NbIrCo2 (Amm2)

The starting structure is a calculated one from the Open Quantum Materials Database.

Structure relaxed by r2SCAN in the program VASP. Relaxed separately: PBEsol (VASP) and the machine-learned potential SevenNet-0.

Computing times, on virtual CPUs of a shared Intel Xeon server
Method | k-points | One run
r2SCAN (VASP) | 9×8×8 | not given
r2SCAN (GPAW) | 9×8×8 | 3.7 min on 8 CPUs
PBEsol (VASP) | 9×8×8 | not given
mBEEF (VASP) | 9×8×8 | not given
SevenNet-0 | n/a | under 1 s on 1 CPU
PBEsol+DMFT (w2dynamics) | 10×8×8 | not given
One run is the wall time to compute the 8-atom cell from scratch, at fixed geometry with those k-points, plus any analysis of its bands, orbitals and charges, which differs between methods. DMFT's k-points and times are for primitive cells, which can have fewer atoms, and one run covers its bands and all the iterations of its loop.

The properties listed below are for a state with no moment on Co. The density of states is a broadened average over interpolated bands, and can be 20% or more from the value at the Fermi level itself. The k-mesh alone can make changes of about 3% in the density of states, so its trend here is hardly resolved.

data_NbIrCo2
_symmetry_space_group_name_H-M 'Amm2'
_symmetry_Int_Tables_number 38
_cell_length_a 4.227
_cell_length_b 5.345
_cell_length_c 9.166
_cell_angle_alpha 90
_cell_angle_beta 90
_cell_angle_gamma 90
loop_
_atom_site_label
_atom_site_fract_x
_atom_site_fract_y
_atom_site_fract_z
Co1 0 0 0.4881
Co2 0.5 0 0.1665
Co3 0 0.2359 0.2432
Nb1 0 0 0.9998
Nb2 0.5 0 0.6595
Ir1 0.5 0.2417 0.4048

Formation energy (eV/atom): r2SCAN gives −0.228, PBEsol gives −0.343, SevenNet-0 gives −0.296
Volume per atom (Å³): r2SCAN gives 12.94, PBEsol gives 12.74, SevenNet-0 gives 13.24
Bulk modulus (GPa): SevenNet-0 gives 217
Density of states at E_F (states/eV per atom): r2SCAN gives 0.75, PBEsol gives 0.81

It has no band gap in r2SCAN, and the states at the Fermi level are mainly Co d. The hybrid HSE06 in the program VASP has no result, as it failed a test of convergence. Dynamical mean-field theory (PBEsol+DMFT in w2dynamics; U = 7.3 eV and J = 0.88 eV on Co d; U = 3 eV and J = 0.48 eV on Nb d) describes the paramagnet at 600 K. Such results depend on U and J. The paramagnet is a Fermi liquid. It has a mass enhancement of 1.5 and no large unscreened d moment.

At 0 K, SevenNet-0 finds no imaginary vibration in a supercell of 64 atoms.